Monoclinic In2GaAl3Sb3As3 from first principles

This crystal was modelled from GaAlPAs (R3m; itself made from GaAs by substitution) by replacing 66.7% of the Ga by In in an ordered pattern, then replacing P by Sb.

VASP relaxed the cell in r2SCAN, with PBE PAW potentials (Al, Ga_d, As, In_d, Sb), a 520 eV cutoff, Gaussian smearing of 0.1 eV. That geometry also served for the hybrid HSE06 (VASP). A copy was also relaxed with PBEsol (VASP).

Computing times, on virtual CPUs of a shared AMD EPYC server
Method | k-points | One run
r2SCAN (VASP) | 4×4×4 | not given
PBEsol (VASP) | 4×4×4 | not given
SCAN (GPAW) | 4×4×4 | 7.5 min on 8 CPUs
HSE06 (VASP) | 2×2×2 | not given
One run is the wall time to compute the 12-atom cell from scratch, at fixed geometry with those k-points, plus any analysis of its bands, orbitals and charges, which differs between methods.

{"space_group": "Cm (No. 8)", "abc_angstrom": [7.397, 12.819, 7.442], "angles": [90, 109.3, 90], "sites": [["Al", "4b", 0.1605, 0.1645, 0.984], ["Al", "2a", 0.6615, 0, 0.9849], ["Sb", "2a", 0.8024, 0, 0.3651], ["Sb", "4b", 0.2816, 0.1584, 0.363], ["In", "4b", 0.173, 0.3324, 0.5173], ["Ga", "2a", 0.1726, 0, 0.516], ["As", "4b", 0.2961, 0.3324, 0.8922], ["As", "2a", 0.2908, 0, 0.8708]]}

At 0 K, the machine-learned potential SevenNet-l3i5 finds no imaginary vibration at the zone centre.

Band gap (eV): r2SCAN gives 0.23, HSE06 gives 0.51, PBEsol gives 0.00
Formation energy (eV/atom): r2SCAN gives −0.319, PBEsol gives −0.164
Volume per atom (Å³): r2SCAN gives 27.75, PBEsol gives 27.57

The r2SCAN gap is so narrow that the bands may be crossed or inverted.